Relaxed structures: TaRuGe

Films of TaRuGe with (11-20) faces were cut to different thicknesses. Each has the bulk's composition, and bare surfaces. Indices refer to the conventional cell of the ordered crystal (P-6m2). The in-plane lattice was held at the bulk's, and all atoms relaxed.

TaRuGe (P-6m2), relaxed in GAM (VASP):
{"group": "P-6m2", "cell": {"a": 4.287, "c": 2.872}, "sites": [["Ge", "1f", "2/3", "1/3", 0.5], ["Ru", "1d", "1/3", "2/3", 0.5], ["Ta", "1a", 0, 0, 0]]}

The (11-20) surface of TaRuGe (P-6m2), 4.3 Å film, relaxed in r2SCAN (VASP):
6
Lattice="2.9049 0 0 0 7.3959 0 0 0 15.1257" pbc="T T F"
Ge 1.452 5.923 6.155
Ru 1.452 1.509 6.527
Ta 0 3.662 7.024
Ta 0 7.36 8.102
Ru 1.452 5.207 8.598
Ge 1.452 2.225 8.97

The (11-20) surface of TaRuGe (P-6m2), 4.3 Å film, relaxed in PBEsol (VASP):
6
Lattice="2.8879 0 0 0 7.3636 0 0 0 15.1257" pbc="T T F"
Ge 1.444 5.935 6.163
Ru 1.444 1.47 6.553
Ta 0 3.641 6.977
Ta 0 7.323 8.148
Ru 1.444 5.151 8.573
Ge 1.444 2.253 8.963

The (11-20) surface of TaRuGe (P-6m2), 4.3 Å film, relaxed in GAM (VASP):
6
Lattice="2.8721 0 0 0 7.4235 0 0 0 15.1257" pbc="T T F"
Ge 1.436 6.001 6.21
Ru 1.436 1.447 6.464
Ta 0 3.687 6.947
Ta 0 7.398 8.179
Ru 1.436 5.159 8.662
Ge 1.436 2.289 8.915

The (11-20) surface of TaRuGe (P-6m2), 6.4 Å film, relaxed in r2SCAN (VASP):
9
Lattice="2.9049 0 0 0 7.3959 0 0 0 17.2514" pbc="T T F"
Ge 1.452 6.048 6.146
Ru 1.452 1.168 6.618
Ta 0 3.718 6.791
Ta 0 0.019 8.626
Ge 1.452 2.477 8.626
Ru 1.452 5.218 8.626
Ta 0 3.718 10.46
Ru 1.452 1.168 10.633
Ge 1.452 6.048 11.105

The (11-20) surface of TaRuGe (P-6m2), 6.4 Å film, relaxed in PBEsol (VASP):
9
Lattice="2.8879 0 0 0 7.3636 0 0 0 17.2514" pbc="T T F"
Ge 1.444 6.04 6.182
Ru 1.444 1.182 6.619
Ta 0 3.685 6.775
Ta 0 0.005 8.626
Ge 1.444 2.469 8.626
Ru 1.444 5.168 8.626
Ta 0 3.685 10.477
Ru 1.444 1.182 10.633
Ge 1.444 6.04 11.07

The (11-20) surface of TaRuGe (P-6m2), 6.4 Å film, relaxed in GAM (VASP):
9
Lattice="2.8721 0 0 0 7.4235 0 0 0 17.2514" pbc="T T F"
Ge 1.436 6.13 6.248
Ru 1.436 1.242 6.534
Ta 0 3.706 6.736
Ge 1.436 2.448 8.626
Ru 1.436 5.1 8.626
Ta 0 7.413 8.626
Ta 0 3.706 10.516
Ru 1.436 1.242 10.718
Ge 1.436 6.13 11.004

The (11-20) surface of TaRuGe (P-6m2), 8.5 Å film, relaxed in r2SCAN (VASP):
12
Lattice="2.9049 0 0 0 7.3959 0 0 0 19.3771" pbc="T T F"
Ge 1.452 6.079 6.286
Ru 1.452 1.305 6.569
Ta 0 3.723 6.648
Ta 0 7.371 8.49
Ge 1.452 2.473 8.661
Ru 1.452 4.935 8.662
Ru 1.452 1.238 10.715
Ge 1.452 6.171 10.716
Ta 0 3.673 10.887
Ta 0 0.025 12.729
Ru 1.452 5.003 12.808
Ge 1.452 2.381 13.091

The (11-20) surface of TaRuGe (P-6m2), 8.5 Å film, relaxed in PBEsol (VASP):
12
Lattice="2.8879 0 0 0 7.3636 0 0 0 19.3771" pbc="T T F"
Ge 1.444 6.052 6.292
Ru 1.444 1.274 6.579
Ta 0 3.671 6.666
Ta 0 7.359 8.519
Ru 1.444 4.941 8.649
Ge 1.444 2.475 8.665
Ru 1.444 1.26 10.728
Ge 1.444 6.157 10.712
Ta 0 3.677 10.859
Ta 0 7.352 12.711
Ru 1.444 4.956 12.798
Ge 1.444 2.37 13.085

The (11-20) surface of TaRuGe (P-6m2), 8.5 Å film, relaxed in GAM (VASP):
12
Lattice="2.8721 0 0 0 7.4235 0 0 0 19.3771" pbc="T T F"
Ge 1.436 6.123 6.301
Ru 1.436 1.287 6.491
Ta 0 3.716 6.651
Ta 0 7.414 8.536
Ge 1.436 2.474 8.634
Ru 1.436 4.967 8.653
Ru 1.436 1.256 10.724
Ge 1.436 6.186 10.743
Ta 0 3.702 10.841
Ta 0 0.005 12.726
Ru 1.436 4.999 12.887
Ge 1.436 2.411 13.076

The (11-20) surface of TaRuGe (P-6m2), 10.6 Å film, relaxed in r2SCAN (VASP):
15
Lattice="2.9049 0 0 0 7.3959 0 0 0 21.5028" pbc="T T F"
Ge 1.452 6.077 6.235
Ru 1.452 1.264 6.56
Ta 0 3.684 6.696
Ta 0 7.389 8.518
Ru 1.452 4.996 8.623
Ge 1.452 2.458 8.678
Ru 1.452 1.2 10.751
Ta 0 3.739 10.751
Ge 1.452 6.192 10.751
Ge 1.452 2.458 12.825
Ru 1.452 4.996 12.879
Ta 0 7.389 12.985
Ta 0 3.684 14.807
Ru 1.452 1.264 14.942
Ge 1.452 6.077 15.268

The (11-20) surface of TaRuGe (P-6m2), 10.6 Å film, relaxed in PBEsol (VASP):
15
Lattice="2.8879 0 0 0 7.3636 0 0 0 21.5028" pbc="T T F"
Ge 1.444 6.053 6.255
Ru 1.444 1.251 6.581
Ta 0 3.641 6.701
Ta 0 7.36 8.54
Ru 1.444 4.977 8.623
Ge 1.444 2.457 8.688
Ru 1.444 1.208 10.751
Ta 0 3.736 10.751
Ge 1.444 6.17 10.751
Ge 1.444 2.457 12.815
Ru 1.444 4.977 12.879
Ta 0 7.36 12.963
Ta 0 3.641 14.802
Ru 1.444 1.251 14.922
Ge 1.444 6.053 15.248

The (11-20) surface of TaRuGe (P-6m2), 10.6 Å film, relaxed in GAM (VASP):
15
Lattice="2.8721 0 0 0 7.4235 0 0 0 21.5028" pbc="T T F"
Ge 1.436 6.13 6.273
Ru 1.436 1.287 6.479
Ta 0 3.7 6.665
Ta 0 7.418 8.532
Ge 1.436 2.454 8.646
Ru 1.436 4.982 8.626
Ru 1.436 1.217 10.751
Ta 0 3.729 10.751
Ge 1.436 6.211 10.751
Ge 1.436 2.454 12.857
Ru 1.436 4.982 12.877
Ta 0 7.418 12.97
Ta 0 3.7 14.838
Ru 1.436 1.287 15.024
Ge 1.436 6.13 15.229
